Tetragonal CoSnPb from first principles

This crystal was derived from CoSn2 (I4/mcm) by making a 1 + 1 superlattice of Sn and Pb (001) planes.

Structure relaxed by r2SCAN in our DFT code. Also run on that structure: the hybrid HSE06 (our DFT code). Relaxed separately: PBEsol (our DFT code) and the machine-learned potential SevenNet-0.

Computing times, on virtual CPUs of a shared AMD EPYC server
Method | k-points | One run
r2SCAN (our DFT code) | 6×5×5 | 64 s on 1 CPU
r2SCAN (VASP) | 6×5×5 | not given
PBEsol (our DFT code) | 6×5×5 | 34 s on 1 CPU
MS-PBEl (VASP) | 6×5×5 | not given
r2SCAN (our DFT code, second run) | 6×5×5 | 39 s on 1 CPU
HISS (our DFT code) | 6×5×5 | 46 s on 8 CPUs
HSE06 (our DFT code) | 6×5×5 | 42 s on 8 CPUs
SevenNet-0 | n/a | under 1 s on 1 CPU
One run is the wall time to compute the 12-atom cell from scratch, at fixed geometry with those k-points, plus any analysis of its bands, orbitals and charges, which differs between methods.

The properties listed below are for a state with no moment on Co. HSE06 tends to make a metal's bands too wide and its moments too large, so a GGA is often nearer to measurement. The density of states is a broadened average over interpolated bands, and can be 20% or more from the value at the Fermi level itself.

Property | r2SCAN | HSE06 | PBEsol | SevenNet-0
Formation energy (eV/atom) | 0.269 | n/a | 0.079 | 0.043
Volume per atom (Å³) | 19.41 | n/a | 18.99 | 20.60
Bulk modulus (GPa) | n/a | n/a | n/a | 61
Density of states within 0.4 eV of E_F (states/eV per atom) | 0.69 | 0.43 | 0.74 | n/a

It has no band gap in r2SCAN, and the states at the Fermi level are mainly Co d. It has none in HISS or HSE06 either.

At 0 K, PBEsol finds no imaginary vibration at the zone centre. In r2SCAN it is unstable against its elements.

data_CoSnPb
_symmetry_space_group_name_H-M 'P4/mbm'
_symmetry_Int_Tables_number 127
_cell_length_a 6.451
_cell_length_b 6.451
_cell_length_c 5.598
_cell_angle_alpha 90
_cell_angle_beta 90
_cell_angle_gamma 90
loop_
_atom_site_label
_atom_site_fract_x
_atom_site_fract_y
_atom_site_fract_z
Co1 0 0 0.2676
Pb1 0.3269 0.1731 0
Sn1 0.1645 0.3355 0.5